Computed properties of Hf2Ti3SiCN3 (Imm2)

Hf2Ti3SiCN3 was built from Hf2Zr3C2N3 (Immm; itself made from ZrN by substitution) by replacing 50% of the C by Si in an ordered pattern, then replacing Zr by Ti.

Structure relaxed by PBEsol in the program VASP. Relaxed separately: the machine-learned potential PET-MAD-S 1.6.

Computing times, on virtual CPUs of a shared server
Method | k-points | One run
PBEsol (VASP) | 9×9×9 | 3.5 min on 4 CPUs
PET-MAD-S 1.6 | n/a | under 1 s on 1 CPU
One run is the wall time to compute the 10-atom cell from scratch, at fixed geometry with those k-points, plus any analysis of its bands, orbitals and charges, which differs between methods.

An atom moved by 0.9 Å as the cell relaxed, so its bonds may not be those that it was built with. A machine-learned potential finds that this structure, once disturbed, distorts and gains at least 45 meV per atom. The density of states is a broadened average over interpolated bands, and can be 20% or more from the value at the Fermi level itself. The formation energy's elemental references include diamond-cubic C.

The crystal is orthorhombic, Imm2 (No. 44), with a = 3.136 Å, b = 4.418 Å, c = 18.148 Å. Its sites are Si 2a (0, 0, 0.1019); C 2a (0, 0, 0.9034); N 2a (0, 0, 0.3103), 2a (0, 0, 0.7345), 2a (0, 0, 0.4816); Ti 2b (0, 1/2, 0.0501), 2b (1/2, 0, 0.3990), 2b (0, 1/2, 0.4801); Hf 2b (1/2, 0, 0.2256), 2b (0, 1/2, 0.3136).

At 0 K, PET-MAD-S 1.6 finds it unstable against strain.

Method | Formation energy (eV/atom) | Volume per atom (Å³) | Density of states at E_F (states/eV per atom)
PBEsol | −1.272 | 12.57 | 0.41
PET-MAD-S 1.6 | −1.308 | 12.85 | n/a

It has no band gap in PBEsol, and the states at the Fermi level are mainly Ti d.